Trigonal Ti3Mo3C2N4 from first principles

Ti3Mo3C2N4 was modelled from Hf3Mo3C2N4 (P3m1; itself made from MoN by substitution) by replacing Hf by Ti.

Method
We optimised the atoms and lattice with plane-wave r2SCAN in VASP, keeping the symmetry. For comparison we relaxed it with LDA (GPAW) and the machine-learned potential PET-MAD-S 1.6.

Computing times, on virtual CPUs of a shared server
Method | k-points | One run
r2SCAN (VASP) | 12×12×2 | not given
r2SCAN (GPAW) | 12×12×2 | 4.2 min on 8 CPUs
LDA (GPAW) | 12×12×2 | 2.3 min on 6 CPUs
MS2 (GPAW) | 12×12×2 | 6.2 min on 6 CPUs
PET-MAD-S 1.6 | n/a | under 1 s on 1 CPU
One run is the wall time to compute the 12-atom cell from scratch, at fixed geometry with those k-points, plus any analysis of its bands, orbitals and charges, which differs between methods.

The density of states is a broadened average over interpolated bands, and can be 20% or more from the value at the Fermi level itself. The formation energy's elemental references include diamond-cubic C.

Structure
data_Ti3Mo3C2N4
_symmetry_space_group_name_H-M 'P3m1'
_symmetry_Int_Tables_number 156
_cell_length_a 2.928
_cell_length_b 2.928
_cell_length_c 16.333
_cell_angle_alpha 90
_cell_angle_beta 90
_cell_angle_gamma 120
loop_
_atom_site_label
_atom_site_fract_x
_atom_site_fract_y
_atom_site_fract_z
C1 0.3333 0.6667 0.2424
C2 0.6667 0.3333 0.4157
N1 0.6667 0.3333 0.078
N2 0.3333 0.6667 0.5882
N3 0.6667 0.3333 0.7613
N4 0.3333 0.6667 0.9209
Mo1 0 0 0.326
Mo2 0 0 0.4991
Mo3 0 0 0.6721
Ti1 0 0 0.9993
Ti2 0 0 0.1579
Ti3 0 0 0.8391

Properties
Method | Formation energy (eV/atom) | Volume per atom (Å³) | Bulk modulus (GPa) | Density of states within 0.4 eV of E_F (states/eV per atom)
r2SCAN | −0.912 | 10.11 | n/a | 0.40
LDA | −1.057 | 9.66 | n/a | 0.42
PET-MAD-S 1.6 | −0.913 | 10.13 | 285 | n/a

It has no band gap in r2SCAN, and the states at the Fermi level are mainly Mo d and Ti d.

Stability
At 0 K, PET-MAD-S 1.6 finds it unstable, with imaginary vibration in a supercell of 48 atoms (down to 211i cm⁻¹).